Relaxed structures: IrGe4

In IrGe4, one Ir atom in 6 was replaced by Mg, Mo or Bi. All runs used one cell of 30 atoms, in which the atoms and the lattice relaxed.

Mg substituting for Ir in IrGe4 (P3121), 1 in 6, relaxed in r2SCAN:
{"group": "C2", "cell": {"a": 10.765, "b": 6.292, "c": 15.934, "beta": 90.6}, "sites": [["Ge", "4c", 0.0025, 0.3817, 0.2425], ["Ge", "4c", 0.0026, 0.9255, 0.2432], ["Ge", "4c", 0.0386, 0.0402, 0.9188], ["Ge", "4c", 0.0455, 0.0462, 0.4105], ["Ge", "4c", 0.1073, 0.6303, 0.861], ["Ge", "4c", 0.1147, 0.6316, 0.3456], ["Ge", "4c", 0.1309, 0.3503, 0.0228], ["Ge", "4c", 0.134, 0.3262, 0.5262], ["Ge", "4c", 0.1916, 0.8113, 0.0821], ["Ge", "4c", 0.2081, 0.814, 0.5951], ["Ge", "4c", 0.2411, 0.0242, 0.8119], ["Ge", "4c", 0.243, 0.0163, 0.2999], ["Ir", "2a", 0, 0.6847, 0], ["Ir", "4c", 0.1525, 0.1592, 0.6713], ["Ir", "4c", 0.1611, 0.1598, 0.1619], ["Mg", "2b", 0, 0.6818, 0.5]]}

Mg substituting for Ir in IrGe4 (P3121), 1 in 6, relaxed in PBEsol:
{"group": "C2", "cell": {"a": 10.717, "b": 6.247, "c": 15.897, "beta": 90.35}, "sites": [["Ge", "4c", 0.0013, 0.3772, 0.2428], ["Ge", "4c", 0.0016, 0.9155, 0.2443], ["Ge", "4c", 0.0426, 0.0421, 0.9186], ["Ge", "4c", 0.0469, 0.0624, 0.4124], ["Ge", "4c", 0.1087, 0.6265, 0.8619], ["Ge", "4c", 0.1121, 0.629, 0.3475], ["Ge", "4c", 0.1323, 0.3513, 0.0238], ["Ge", "4c", 0.1419, 0.3405, 0.5298], ["Ge", "4c", 0.1898, 0.8104, 0.082], ["Ge", "4c", 0.2076, 0.8101, 0.5959], ["Ge", "4c", 0.2438, 0.0224, 0.8108], ["Ge", "4c", 0.2442, 0.0135, 0.2978], ["Ir", "2a", 0, 0.6843, 0], ["Ir", "4c", 0.1539, 0.1556, 0.6714], ["Ir", "4c", 0.1591, 0.1571, 0.1618], ["Mg", "2b", 0, 0.6883, 0.5]]}

Mo substituting for Ir in IrGe4 (P3121), 1 in 6, relaxed in r2SCAN:
{"group": "C2", "cell": {"a": 10.728, "b": 6.288, "c": 15.767, "beta": 90.66}, "sites": [["Ge", "4c", 0.0046, 0.3869, 0.7482], ["Ge", "4c", 0.0065, 0.9329, 0.7483], ["Ge", "4c", 0.0355, 0.0379, 0.4171], ["Ge", "4c", 0.0408, 0.0342, 0.9155], ["Ge", "4c", 0.106, 0.6314, 0.3585], ["Ge", "4c", 0.1176, 0.6183, 0.8597], ["Ge", "4c", 0.1237, 0.3438, 0.0249], ["Ge", "4c", 0.13, 0.3542, 0.5244], ["Ge", "4c", 0.1893, 0.8037, 0.0912], ["Ge", "4c", 0.1938, 0.8109, 0.5832], ["Ge", "4c", 0.2395, 0.0233, 0.3096], ["Ge", "4c", 0.2428, 0.0152, 0.8044], ["Ir", "2b", 0, 0.6864, 0.5], ["Ir", "4c", 0.1541, 0.1575, 0.1702], ["Ir", "4c", 0.1621, 0.1625, 0.6634], ["Mo", "2a", 0, 0.6881, 0]]}

Mo substituting for Ir in IrGe4 (P3121), 1 in 6, relaxed in PBEsol:
{"group": "C2", "cell": {"a": 10.649, "b": 6.252, "c": 15.74, "beta": 90.68}, "sites": [["Ge", "4c", 0.0049, 0.3832, 0.2487], ["Ge", "4c", 0.0061, 0.9227, 0.2485], ["Ge", "4c", 0.0405, 0.0409, 0.9172], ["Ge", "4c", 0.0462, 0.0403, 0.4162], ["Ge", "4c", 0.1068, 0.6273, 0.8595], ["Ge", "4c", 0.1169, 0.6185, 0.3605], ["Ge", "4c", 0.1248, 0.3493, 0.5269], ["Ge", "4c", 0.1313, 0.3548, 0.025], ["Ge", "4c", 0.1882, 0.8065, 0.5911], ["Ge", "4c", 0.192, 0.8112, 0.0837], ["Ge", "4c", 0.2412, 0.0225, 0.8086], ["Ge", "4c", 0.2452, 0.0163, 0.3036], ["Ir", "2a", 0, 0.687, 0], ["Ir", "4c", 0.1528, 0.1566, 0.67], ["Ir", "4c", 0.1604, 0.1605, 0.1636], ["Mo", "2b", 0, 0.6917, 0.5]]}

Bi substituting for Ir in IrGe4 (P3121), 1 in 6, relaxed in r2SCAN:
{"group": "C2", "cell": {"a": 10.915, "b": 6.331, "c": 15.95, "beta": 90.79}, "sites": [["Bi", "2a", 0, 0.68, 0], ["Ge", "4c", 0.0011, 0.9197, 0.7435], ["Ge", "4c", 0.0016, 0.3726, 0.736], ["Ge", "4c", 0.0377, 0.0332, 0.4193], ["Ge", "4c", 0.0584, 0.1016, 0.9011], ["Ge", "4c", 0.1104, 0.6268, 0.3629], ["Ge", "4c", 0.1149, 0.6196, 0.8348], ["Ge", "4c", 0.1314, 0.3428, 0.5214], ["Ge", "4c", 0.1507, 0.3085, 0.025], ["Ge", "4c", 0.19, 0.8065, 0.5813], ["Ge", "4c", 0.2081, 0.8288, 0.1018], ["Ge", "4c", 0.2434, 0.0215, 0.3134], ["Ge", "4c", 0.2452, 0.0229, 0.7996], ["Ir", "2b", 0, 0.6765, 0.5], ["Ir", "4c", 0.1517, 0.1642, 0.1734], ["Ir", "4c", 0.161, 0.1531, 0.6605]]}

Bi substituting for Ir in IrGe4 (P3121), 1 in 6, relaxed in PBEsol:
{"group": "C2", "cell": {"a": 10.856, "b": 6.287, "c": 15.931, "beta": 90.76}, "sites": [["Bi", "2b", 0, 0.6802, 0.5], ["Ge", "4c", 0.0009, 0.3709, 0.2357], ["Ge", "4c", 0.0014, 0.9134, 0.2434], ["Ge", "4c", 0.0416, 0.0393, 0.9193], ["Ge", "4c", 0.0579, 0.1016, 0.4025], ["Ge", "4c", 0.1107, 0.6264, 0.8638], ["Ge", "4c", 0.1149, 0.6166, 0.3371], ["Ge", "4c", 0.1326, 0.3482, 0.0226], ["Ge", "4c", 0.1567, 0.311, 0.5268], ["Ge", "4c", 0.1889, 0.8094, 0.0809], ["Ge", "4c", 0.2056, 0.8243, 0.6033], ["Ge", "4c", 0.2443, 0.023, 0.8131], ["Ge", "4c", 0.2464, 0.0194, 0.2974], ["Ir", "2a", 0, 0.6801, 0], ["Ir", "4c", 0.1514, 0.1627, 0.6743], ["Ir", "4c", 0.1602, 0.1537, 0.1603]]}
